Relaxed structures: Cd4Hg2SSe5

In Cd4Hg2SSe5, one Se atom in 15 (site 2 of 5) was replaced by As, I or Bi. All runs used one cell of 36 atoms, in which the atoms and the lattice relaxed.

As substituting for Se (site 2 of 5) in Cd4Hg2SSe5 (P3m1), 1 in 15, spin-polarized, relaxed in PBE (VASP):
{"group": "P31m", "cell": {"a": 7.547, "c": 21.528}, "sites": [["As", "1a", 0, 0, 0.6227], ["Cd", "1a", 0, 0, 0.1638], ["Cd", "1a", 0, 0, 0.501], ["Cd", "2b", "1/3", "2/3", 0.1629], ["Cd", "2b", "1/3", "2/3", 0.4984], ["Cd", "3c", 0, 0.6659, 0.3309], ["Cd", "3c", 0, 0.6748, 0.6649], ["Hg", "1a", 0, 0, 0.8337], ["Hg", "2b", "1/3", "2/3", 0.837], ["Hg", "3c", 0, 0.6688, 0.0078], ["S", "3c", 0, 0.6671, 0.1284], ["Se", "1a", 0, 0, 0.2886], ["Se", "1a", 0, 0, 0.9609], ["Se", "2b", "1/3", "2/3", 0.2878], ["Se", "2b", "1/3", "2/3", 0.6243], ["Se", "2b", "1/3", "2/3", 0.9629], ["Se", "3c", 0, 0.6644, 0.7918], ["Se", "3c", 0, 0.6665, 0.4554]]}

I substituting for Se (site 2 of 5) in Cd4Hg2SSe5 (P3m1), 1 in 15, relaxed in PBE (VASP):
{"group": "P31m", "cell": {"a": 7.646, "c": 21.538}, "sites": [["Cd", "1a", 0, 0, 0.1615], ["Cd", "1a", 0, 0, 0.4793], ["Cd", "2b", "1/3", "2/3", 0.1597], ["Cd", "2b", "1/3", "2/3", 0.4938], ["Cd", "3c", 0, 0.6237, 0.6752], ["Cd", "3c", 0, 0.6644, 0.3256], ["Hg", "1a", 0, 0, 0.8362], ["Hg", "2b", "1/3", "2/3", 0.843], ["Hg", "3c", 0, 0.6706, 0.007], ["I", "1a", 0, 0, 0.6233], ["S", "3c", 0, 0.6677, 0.1297], ["Se", "1a", 0, 0, 0.2887], ["Se", "1a", 0, 0, 0.963], ["Se", "2b", "1/3", "2/3", 0.2865], ["Se", "2b", "1/3", "2/3", 0.6212], ["Se", "2b", "1/3", "2/3", 0.9675], ["Se", "3c", 0, 0.6619, 0.453], ["Se", "3c", 0, 0.6625, 0.796]]}

Bi substituting for Se (site 2 of 5) in Cd4Hg2SSe5 (P3m1), 1 in 15, spin-polarized, relaxed in PBE (VASP):
{"group": "P31m", "cell": {"a": 7.581, "c": 21.719}, "sites": [["Bi", "1a", 0, 0, 0.6198], ["Cd", "1a", 0, 0, 0.1642], ["Cd", "1a", 0, 0, 0.4882], ["Cd", "2b", "1/3", "2/3", 0.1609], ["Cd", "2b", "1/3", "2/3", 0.4956], ["Cd", "3c", 0, 0.649, 0.6727], ["Cd", "3c", 0, 0.6632, 0.3274], ["Hg", "1a", 0, 0, 0.8317], ["Hg", "2b", "1/3", "2/3", 0.8442], ["Hg", "3c", 0, 0.6748, 0.0087], ["S", "3c", 0, 0.6685, 0.1285], ["Se", "1a", 0, 0, 0.2883], ["Se", "1a", 0, 0, 0.9593], ["Se", "2b", "1/3", "2/3", 0.285], ["Se", "2b", "1/3", "2/3", 0.6223], ["Se", "2b", "1/3", "2/3", 0.9671], ["Se", "3c", 0, 0.6592, 0.7958], ["Se", "3c", 0, 0.6611, 0.4515]]}
